Relaxed structures: VNbS4

Films of VNbS4 with (010) faces were cut to different thicknesses. Each has the bulk's composition, and bare surfaces. Indices refer to the conventional cell of the ordered crystal (Cmmm). On the tetragonal axes of the simpler crystal in which V and Nb aren't told apart, (010) is of the type {110}. The in-plane lattice was held at the bulk's, and all atoms relaxed.

The (010) surface of VNbS4 (Cmmm), 4.1 Å film, relaxed in PBEsol (Quantum ESPRESSO):
6
Lattice="8.2157 0 0 0 3.2159 0 0 0 16.5591" pbc="T T F"
S 4.108 0 6.52
V 0 0 8.28
S 1.597 1.608 8.28
Nb 4.108 1.608 8.28
S 6.619 1.608 8.28
S 4.108 0 10.039

The (010) surface of VNbS4 (Cmmm), 8.3 Å film, relaxed in PBEsol (Quantum ESPRESSO):
12
Lattice="8.2157 0 0 0 3.2159 0 0 0 20.6996" pbc="T T F"
S 4.108 0 6.32
Nb 4.108 1.608 8.034
S 1.57 1.608 8.155
S 6.645 1.608 8.155
V 0 0 8.619
S 4.108 0 9.89
S 0 0 10.81
V 4.108 0 12.081
S 2.538 1.608 12.544
S 5.678 1.608 12.544
Nb 0 1.608 12.666
S 0 0 14.379

The (010) surface of VNbS4 (Cmmm), 12.4 Å film, relaxed in PBEsol (Quantum ESPRESSO):
18
Lattice="8.2157 0 0 0 3.2159 0 0 0 24.84" pbc="T T F"
S 4.108 0 6.476
S 1.585 1.608 8.107
S 6.631 1.608 8.107
Nb 4.108 1.608 8.201
V 0 0 8.447
S 4.108 0 10.012
S 0 0 10.633
V 4.108 0 12.42
Nb 0 1.608 12.42
S 2.476 1.608 12.42
S 5.74 1.608 12.42
S 0 0 14.207
S 4.108 0 14.828
V 0 0 16.393
Nb 4.108 1.608 16.639
S 1.585 1.608 16.733
S 6.631 1.608 16.733
S 4.108 0 18.364

The (010) surface of VNbS4 (Cmmm), 16.6 Å film, relaxed in PBEsol (Quantum ESPRESSO):
24
Lattice="8.2157 0 0 0 3.2159 0 0 0 28.9805" pbc="T T F"
S 4.108 0 6.402
S 1.574 1.608 8.125
Nb 4.108 1.608 8.129
S 6.641 1.608 8.125
V 0 0 8.539
S 4.108 0 9.934
S 0 0 10.709
V 4.108 0 12.305
S 2.474 1.608 12.368
S 5.742 1.608 12.368
Nb 0 1.608 12.549
S 0 0 14.295
S 4.108 0 14.685
Nb 4.108 1.608 16.432
S 1.634 1.608 16.613
S 6.582 1.608 16.613
V 0 0 16.676
S 4.108 0 18.271
S 0 0 19.047
V 4.108 0 20.441
Nb 0 1.608 20.851
S 2.534 1.608 20.855
S 5.682 1.608 20.855
S 0 0 22.579
